Cubic ScHfIrAg from first principles

This crystal was derived from ScHfIrRh (F-43m) by replacing Rh by Ag.

We optimised the atoms and lattice with plane-wave r2SCAN in our DFT code, keeping the symmetry. For comparison we relaxed it with the hybrid HSE06 (our DFT code).

Computing times, on virtual CPUs of a shared AMD EPYC server
Method | k-points | One run
r2SCAN (our DFT code) | 10×10×10 | 29 s on 1 CPU
mBEEF (VASP) | 10×10×10 | not given
rSCAN (GPAW) | 10×10×10 | not given
HSE06 (our DFT code) | 8×8×8 | 36 s on 4 CPUs
One run is the wall time to compute the 4-atom cell from scratch, at fixed geometry with those k-points, plus any analysis of its bands, orbitals and charges, which differs between methods.

The plasma energy is the unscreened one, from the bands' slopes on the Fermi surface, which was sampled on a fine grid of its own, and not on the k-mesh. It is not the plasmon's energy, which is shifted by transitions between bands. Among metals that have been measured, Drude fits to optical data mostly come within 10% of such values for simple and noble metals. They are up to about 40% lower for transition metals and their compounds, and lower still for strongly correlated ones. Spin-orbit coupling can matter with Hf and Ir: in tests on metals with 5d elements, it lowered the plasma energy by 5% typically and 17% at most. The resistivity is only the part that phonons cause in a perfect, ordered crystal, by the Boltzmann equation with harmonic phonons and no thermal expansion. In tests, half of 74 compounds measured 1.1 to 2 times r2SCAN's value, or 1.2 to 2.1 times PBEsol's, in part from their defects. A quarter measured more, carbides often several times as much, and a few about a third less than was computed. Spin-orbit coupling is left out, and can matter with Hf or Ir: in tests with Ta, W, Re, Ir and Pt, leaving it out put the resistivity 4 to 36% low. With a mean free path under about 3 nm a real metal's resistivity begins to saturate. That is left out, and may be why PBEsol puts titanium's and vanadium's about 25% high. Vanadium's is 60% high in r2SCAN, which makes its coupling too strong. HSE06 tends to make a metal's bands too wide and its moments too large, so a GGA is often nearer to measurement.

data_ScHfIrAg
_symmetry_space_group_name_H-M 'F-43m'
_symmetry_Int_Tables_number 216
_cell_length_a 6.623
_cell_length_b 6.623
_cell_length_c 6.623
_cell_angle_alpha 90
_cell_angle_beta 90
_cell_angle_gamma 90
loop_
_atom_site_label
_atom_site_fract_x
_atom_site_fract_y
_atom_site_fract_z
Sc1 0 0 0
Ag1 0.25 0.25 0.25
Hf1 0 0 0.5
Ir1 0.25 0.25 0.75

Method | Formation energy (eV/atom) | Volume per atom (Å³) | Resistivity from phonons at 300 K (mean over directions), in μΩ cm | Drude plasma energy (mean over directions), in eV
r2SCAN | −0.598 | 18.15 | 46.0 | 4.23
HSE06 | −0.625 | 18.26 | n/a | n/a

It has no band gap in r2SCAN. It has none in HSE06 either.

At 0 K, r2SCAN finds no imaginary vibration in a supercell of 256 atoms.